Computed properties of BePbSnSe3 (P3m1)

This crystal was modelled from MgPbSnSe3 (P3m1; itself made from PbSe by substitution) by replacing Mg by Be.

How was it computed?
VASP relaxed the cell in PBEsol, with PBE PAW potentials (Be, Se, Sn_d, Pb_d), a 450 eV cutoff, Gaussian smearing of 0.1 eV. A copy was also relaxed with the machine-learned potential PET-OMAD-S.

Computing times, on virtual CPUs of a shared Intel Xeon server
Method | k-points | One run
PBEsol (VASP) | 10×10×4 | 63 s on 1 CPU
HSE03 (VASP) | 6×6×2 | 6.5 min on 6 CPUs
PET-OMAD-S | n/a | under 1 s on 1 CPU
One run is the wall time to compute the 6-atom cell from scratch, at fixed geometry with those k-points, plus any analysis of its bands, orbitals and charges, which differs between methods.

The cell's proportions changed by 22% as it relaxed. A machine-learned potential finds that this structure, once disturbed, distorts and gains at least 76 meV per atom.

Where are the atoms?
data_BePbSnSe3
_symmetry_space_group_name_H-M 'P3m1'
_symmetry_Int_Tables_number 156
_cell_length_a 3.848
_cell_length_b 3.848
_cell_length_c 11.612
_cell_angle_alpha 90
_cell_angle_beta 90
_cell_angle_gamma 120
loop_
_atom_site_label
_atom_site_fract_x
_atom_site_fract_y
_atom_site_fract_z
Be1 0.6667 0.3333 0.2824
Se1 0.3333 0.6667 0.2455
Se2 0 0 0.5003
Se3 0.6667 0.3333 0.8433
Sn1 0.3333 0.6667 0.6384
Pb1 0 0 0.99

Be has 3 Se at 2.26 Å; Sn has 3 Se at 2.74 Å; Pb has 3 Se at 2.80 Å.

What does the calculation predict?
Method | Formation energy (eV/atom) | Volume per atom (Å³) | Highest TO phonon at Γ (cm⁻¹)
PBEsol | −0.354 | 24.82 | 452
PET-OMAD-S | −0.369 | 24.36 | 446

It has no band gap in PBEsol.

What is known of its stability?
At 0 K, PBEsol finds it unstable against strain.